Hf2Zr2TaNbC6 (Amm2)

Hf2Zr2TaNbC6 was derived from HfZrTaC3 (I4mm; itself made from HfC by substitution) by replacing 50% of the Ta by Nb in an ordered pattern.

How was it computed?
Structure relaxed by PBE in the program Quantum ESPRESSO. Relaxed separately: the machine-learned potential PET-MAD-S 1.6.

Computing times, on virtual CPUs of a shared server
Method | k-points | One run
PBE (Quantum ESPRESSO) | 7×7×7 | 2.5 min on 8 CPUs
PET-MAD-S 1.6 | n/a | under 1 s on 1 CPU
One run is the wall time to compute the 12-atom cell from scratch, at fixed geometry with those k-points, plus any analysis of its bands, orbitals and charges, which differs between methods.

The density of states is a broadened average over interpolated bands, and can be 20% or more from the value at the Fermi level itself. The formation energy's elemental references include diamond-cubic C.

Where are the atoms?
data_Hf2Zr2TaNbC6
_symmetry_space_group_name_H-M 'Amm2'
_symmetry_Int_Tables_number 38
_cell_length_a 4.609
_cell_length_b 4.609
_cell_length_c 13.815
_cell_angle_alpha 90
_cell_angle_beta 90
_cell_angle_gamma 90
loop_
_atom_site_label
_atom_site_fract_x
_atom_site_fract_y
_atom_site_fract_z
C1 0.5 0 0.334
C2 0 0 0.8341
C3 0.5 0 0.6691
C4 0 0 0.171
C5 0.5 0 0.9966
C6 0 0 0.495
Zr1 0.5 0 0.1671
Zr2 0 0 0.6678
Hf1 0.5 0 0.4994
Hf2 0 0 0.9988
Nb1 0.5 0 0.8335
Ta1 0 0 0.3335

What is known of its stability?
At 0 K, PET-MAD-S 1.6 finds no imaginary vibration in a supercell of 48 atoms.

What does the calculation predict?
Method | Formation energy (eV/atom) | Volume per atom (Å³) | Bulk modulus (GPa) | Density of states within 0.4 eV of E_F (states/eV per atom)
PBE | −0.862 | 12.23 | n/a | 0.25
PET-MAD-S 1.6 | −0.974 | 12.17 | 228 | n/a

It has no band gap in PBE.